Relaxed structures: NbIr

In NbIr, every Nb atom was replaced by Mo, Hf or Ta. Each began in the structure of NbIr, and the atoms and the lattice relaxed within its symmetry.

NbIr (P4/mmm), relaxed in PBEsol+SOC (our DFT code):
{"group": "P4/mmm", "cell": {"a": 2.838, "c": 3.864}, "sites": [["Ir", "1d", 0.5, 0.5, 0.5], ["Nb", "1a", 0, 0, 0]]}

NbIr (P4/mmm), relaxed in vdW-DF3-opt1 (Quantum ESPRESSO):
{"group": "P4/mmm", "cell": {"a": 2.85, "c": 3.865}, "sites": [["Ir", "1d", 0.5, 0.5, 0.5], ["Nb", "1a", 0, 0, 0]]}

NbIr (P4/mmm), relaxed in MS2 (GPAW):
{"group": "P4/mmm", "cell": {"a": 2.841, "c": 3.857}, "sites": [["Ir", "1d", 0.5, 0.5, 0.5], ["Nb", "1a", 0, 0, 0]]}

MoIr (P4/mmm), relaxed in PBEsol+SOC (our DFT code):
{"group": "P4/mmm", "cell": {"a": 2.735, "c": 3.887}, "sites": [["Ir", "1d", 0.5, 0.5, 0.5], ["Mo", "1a", 0, 0, 0]]}

MoIr (P4/mmm), relaxed in vdW-DF3-opt1 (Quantum ESPRESSO):
{"group": "P4/mmm", "cell": {"a": 2.747, "c": 3.891}, "sites": [["Ir", "1d", 0.5, 0.5, 0.5], ["Mo", "1a", 0, 0, 0]]}

MoIr (P4/mmm), relaxed in MS2 (GPAW):
{"group": "P4/mmm", "cell": {"a": 2.736, "c": 3.881}, "sites": [["Ir", "1d", 0.5, 0.5, 0.5], ["Mo", "1a", 0, 0, 0]]}

MoIr (P4/mmm), relaxed in HSE12s (our DFT code):
{"group": "P4/mmm", "cell": {"a": 2.73, "c": 3.864}, "sites": [["Ir", "1d", 0.5, 0.5, 0.5], ["Mo", "1a", 0, 0, 0]]}

HfIr (P4/mmm), unstable to distortion according to a learned potential, relaxed in PBEsol+SOC (our DFT code):
{"group": "P4/mmm", "cell": {"a": 3.061, "c": 3.617}, "sites": [["Hf", "1a", 0, 0, 0], ["Ir", "1d", 0.5, 0.5, 0.5]]}

HfIr (P4/mmm), unstable to distortion according to a learned potential, relaxed in HSE12s (our DFT code):
{"group": "P4/mmm", "cell": {"a": 3.077, "c": 3.638}, "sites": [["Hf", "1a", 0, 0, 0], ["Ir", "1d", 0.5, 0.5, 0.5]]}

TaIr (P4/mmm), relaxed in vdW-DF3-opt1 (Quantum ESPRESSO):
{"group": "P4/mmm", "cell": {"a": 2.857, "c": 3.853}, "sites": [["Ir", "1d", 0.5, 0.5, 0.5], ["Ta", "1a", 0, 0, 0]]}

TaIr (P4/mmm), relaxed in HSE12s (our DFT code):
{"group": "P4/mmm", "cell": {"a": 2.856, "c": 3.837}, "sites": [["Ir", "1d", 0.5, 0.5, 0.5], ["Ta", "1a", 0, 0, 0]]}

HfIr (P4/mmm), held on the lattice of NbIr, relaxed in PBEsol+SOC (our DFT code):
{"group": "P4/mmm", "cell": {"a": 2.838, "c": 3.864}, "sites": [["Hf", "1a", 0, 0, 0], ["Ir", "1d", 0.5, 0.5, 0.5]]}

HfIr (P4/mmm), held on the lattice of NbIr, relaxed in vdW-DF3-opt1 (Quantum ESPRESSO):
{"group": "P4/mmm", "cell": {"a": 2.85, "c": 3.866}, "sites": [["Hf", "1a", 0, 0, 0], ["Ir", "1d", 0.5, 0.5, 0.5]]}

HfIr (P4/mmm), held on the lattice of NbIr, relaxed in MS2 (GPAW):
{"group": "P4/mmm", "cell": {"a": 2.841, "c": 3.857}, "sites": [["Hf", "1a", 0, 0, 0], ["Ir", "1d", 0.5, 0.5, 0.5]]}

HfIr (P4/mmm), held on the lattice of NbIr, relaxed in HSE12s (our DFT code):
{"group": "P4/mmm", "cell": {"a": 2.848, "c": 3.835}, "sites": [["Hf", "1a", 0, 0, 0], ["Ir", "1d", 0.5, 0.5, 0.5]]}
